Relaxed structures: CrRh

In CrRh, every Cr atom was replaced by Mn or Fe. Each began in the structure of CrRh, and the atoms and the lattice relaxed within its symmetry.

CrRh (Pmma), relaxed in PBEsol (VASP):
{"group": "Pmma", "cell": {"a": 4.141, "b": 2.627, "c": 4.552}, "sites": [["Cr", "2e", 0.25, 0, 0.8382], ["Rh", "2f", 0.25, 0.5, 0.3184]]}

CrRh (Pmma), relaxed in r2SCAN (GPAW):
{"group": "Pmma", "cell": {"a": 4.163, "b": 2.648, "c": 4.6}, "sites": [["Cr", "2e", 0.25, 0, 0.8401], ["Rh", "2f", 0.25, 0.5, 0.3175]]}

CrRh (Pmma), relaxed in MS-B86bl (VASP):
{"group": "Pmma", "cell": {"a": 4.153, "b": 2.636, "c": 4.571}, "sites": [["Cr", "2e", 0.25, 0, 0.8395], ["Rh", "2f", 0.25, 0.5, 0.3188]]}

MnRh (Pmma), not the ground state, relaxed in PBEsol (VASP) (doubtful):
{"group": "Pmma", "cell": {"a": 4.078, "b": 2.593, "c": 4.514}, "sites": [["Mn", "2e", 0.25, 0, 0.8456], ["Rh", "2f", 0.25, 0.5, 0.3225]]}

MnRh (Pmma), not the ground state, relaxed in r2SCAN (GPAW) (doubtful):
{"group": "Pmma", "cell": {"a": 4.105, "b": 2.611, "c": 4.572}, "sites": [["Mn", "2e", 0.25, 0, 0.8488], ["Rh", "2f", 0.25, 0.5, 0.3221]]}

MnRh (Pmma), not the ground state, relaxed in MS-B86bl (VASP) (doubtful):
{"group": "Pmma", "cell": {"a": 4.099, "b": 2.591, "c": 4.531}, "sites": [["Mn", "2e", 0.25, 0, 0.8451], ["Rh", "2f", 0.25, 0.5, 0.323]]}

FeRh (Pmma), spin-polarized, not the ground state, relaxed in PBEsol (VASP) (doubtful):
{"group": "Pmma", "cell": {"a": 4.164, "b": 2.633, "c": 4.453}, "sites": [["Fe", "2e", 0.25, 0, 0.8307], ["Rh", "2f", 0.25, 0.5, 0.3189]]}
